Relaxed structures: Cu2CdSiTe4

In Cu2CdSiTe4, one Cd atom in 4 was replaced by Sb, Hg or Bi. All runs used one cell of 32 atoms, in which the atoms and the lattice relaxed.

Cu2CdSiTe4 (I-42m), relaxed in r2SCAN+rVV10:
{"group": "I-42m", "cell": {"a": 6.12, "c": 11.771}, "sites": [["Cd", "2a", 0, 0, 0], ["Cu", "4d", 0, 0.5, 0.25], ["Si", "2b", 0, 0, 0.5], ["Te", "8i", 0.2299, 0.2299, 0.6349]]}

Sb substituting for Cd in Cu2CdSiTe4 (I-42m), 1 in 4, spin-polarized, relaxed in r2SCAN:
{"group": "I-4m2", "cell": {"a": 8.831, "c": 23.362}, "sites": [["Cd", "2b", 0, 0, 0.5], ["Cd", "2c", 0, 0.5, 0.25], ["Cd", "2d", 0, 0.5, 0.75], ["Cu", "16j", 0.2478, 0.2501, 0.6258], ["Sb", "2a", 0, 0, 0], ["Si", "4e", 0, 0, 0.2497], ["Si", "4f", 0, 0.5, 0.5002], ["Te", "8i", 0, 0.2294, 0.8175], ["Te", "8i", 0, 0.2295, 0.3171], ["Te", "8i", 0, 0.2707, 0.5674], ["Te", "8i", 0, 0.2823, 0.0704]]}

Sb substituting for Cd in Cu2CdSiTe4 (I-42m), 1 in 4, spin-polarized, relaxed in PBEsol:
{"group": "I-4m2", "cell": {"a": 8.731, "c": 23.264}, "sites": [["Cd", "2b", 0, 0, 0.5], ["Cd", "2c", 0, 0.5, 0.25], ["Cd", "2d", 0, 0.5, 0.75], ["Cu", "16j", 0.2472, 0.2503, 0.6259], ["Sb", "2a", 0, 0, 0], ["Si", "4e", 0, 0, 0.2499], ["Si", "4f", 0, 0.5, 0.5002], ["Te", "8i", 0, 0.2312, 0.818], ["Te", "8i", 0, 0.2318, 0.3178], ["Te", "8i", 0, 0.2688, 0.568], ["Te", "8i", 0, 0.2816, 0.0718]]}

Sb substituting for Cd in Cu2CdSiTe4 (I-42m), 1 in 4, spin-polarized, relaxed in r2SCAN+rVV10:
{"group": "I-4m2", "cell": {"a": 8.793, "c": 23.177}, "sites": [["Cd", "2b", 0, 0, 0.5], ["Cd", "2c", 0, 0.5, 0.25], ["Cd", "2d", 0, 0.5, 0.75], ["Cu", "16j", 0.2477, 0.2501, 0.6258], ["Sb", "2a", 0, 0, 0], ["Si", "4e", 0, 0, 0.2497], ["Si", "4f", 0, 0.5, 0.5001], ["Te", "8i", 0, 0.2298, 0.8178], ["Te", "8i", 0, 0.2299, 0.3173], ["Te", "8i", 0, 0.2703, 0.5675], ["Te", "8i", 0, 0.2822, 0.0707]]}

Hg substituting for Cd in Cu2CdSiTe4 (I-42m), 1 in 4, relaxed in r2SCAN:
{"group": "I-4m2", "cell": {"a": 8.7, "c": 23.681}, "sites": [["Cd", "2b", 0, 0, 0.5], ["Cd", "2c", 0, 0.5, 0.25], ["Cd", "2d", 0, 0.5, 0.75], ["Cu", "16j", 0.2498, 0.2501, 0.3751], ["Hg", "2a", 0, 0, 0], ["Si", "4e", 0, 0, 0.2499], ["Si", "4f", 0, 0.5, 0.0001], ["Te", "8i", 0, 0.2294, 0.3172], ["Te", "8i", 0, 0.2296, 0.8174], ["Te", "8i", 0, 0.2705, 0.5672], ["Te", "8i", 0, 0.271, 0.0676]]}

Hg substituting for Cd in Cu2CdSiTe4 (I-42m), 1 in 4, relaxed in PBEsol:
{"group": "I-4m2", "cell": {"a": 8.623, "c": 23.481}, "sites": [["Cd", "2b", 0, 0, 0.5], ["Cd", "2c", 0, 0.5, 0.25], ["Cd", "2d", 0, 0.5, 0.75], ["Cu", "16j", 0.2499, 0.25, 0.375], ["Hg", "2a", 0, 0, 0], ["Si", "4e", 0, 0, 0.2499], ["Si", "4f", 0, 0.5, 0.0001], ["Te", "8i", 0, 0.231, 0.3179], ["Te", "8i", 0, 0.2312, 0.818], ["Te", "8i", 0, 0.269, 0.5678], ["Te", "8i", 0, 0.2694, 0.0682]]}

Hg substituting for Cd in Cu2CdSiTe4 (I-42m), 1 in 4, relaxed in r2SCAN+rVV10:
{"group": "I-4m2", "cell": {"a": 8.656, "c": 23.537}, "sites": [["Cd", "2b", 0, 0, 0.5], ["Cd", "2c", 0, 0.5, 0.25], ["Cd", "2d", 0, 0.5, 0.75], ["Cu", "16j", 0.2499, 0.2501, 0.3751], ["Hg", "2a", 0, 0, 0], ["Si", "4e", 0, 0, 0.2499], ["Si", "4f", 0, 0.5, 0.0001], ["Te", "8i", 0, 0.2299, 0.3174], ["Te", "8i", 0, 0.23, 0.8175], ["Te", "8i", 0, 0.2701, 0.5674], ["Te", "8i", 0, 0.2705, 0.0677]]}

Bi substituting for Cd in Cu2CdSiTe4 (I-42m), 1 in 4, spin-polarized, relaxed in r2SCAN:
{"group": "I-4m2", "cell": {"a": 8.84, "c": 23.416}, "sites": [["Bi", "2a", 0, 0, 0], ["Cd", "2b", 0, 0, 0.5], ["Cd", "2c", 0, 0.5, 0.25], ["Cd", "2d", 0, 0.5, 0.75], ["Cu", "16j", 0.2463, 0.2497, 0.6263], ["Si", "4e", 0, 0, 0.2493], ["Si", "4f", 0, 0.5, 0.0001], ["Te", "8i", 0, 0.2287, 0.3166], ["Te", "8i", 0, 0.2299, 0.8176], ["Te", "8i", 0, 0.2705, 0.5672], ["Te", "8i", 0, 0.2847, 0.0719]]}

Bi substituting for Cd in Cu2CdSiTe4 (I-42m), 1 in 4, spin-polarized, relaxed in PBEsol:
{"group": "I-4m2", "cell": {"a": 8.738, "c": 23.32}, "sites": [["Bi", "2a", 0, 0, 0], ["Cd", "2b", 0, 0, 0.5], ["Cd", "2c", 0, 0.5, 0.25], ["Cd", "2d", 0, 0.5, 0.75], ["Cu", "16j", 0.2457, 0.2497, 0.6264], ["Si", "4e", 0, 0, 0.2493], ["Si", "4f", 0, 0.5, 0.5001], ["Te", "8i", 0, 0.2306, 0.3172], ["Te", "8i", 0, 0.2319, 0.8182], ["Te", "8i", 0, 0.268, 0.5678], ["Te", "8i", 0, 0.2845, 0.0735]]}

Bi substituting for Cd in Cu2CdSiTe4 (I-42m), 1 in 4, spin-polarized, relaxed in r2SCAN+rVV10:
{"group": "I-4m2", "cell": {"a": 8.801, "c": 23.234}, "sites": [["Bi", "2a", 0, 0, 0], ["Cd", "2b", 0, 0, 0.5], ["Cd", "2c", 0, 0.5, 0.25], ["Cd", "2d", 0, 0.5, 0.75], ["Cu", "16j", 0.2461, 0.2496, 0.6262], ["Si", "4e", 0, 0, 0.2492], ["Si", "4f", 0, 0.5, 0.0001], ["Te", "8i", 0, 0.2289, 0.3167], ["Te", "8i", 0, 0.2304, 0.8179], ["Te", "8i", 0, 0.2699, 0.5673], ["Te", "8i", 0, 0.2848, 0.0724]]}
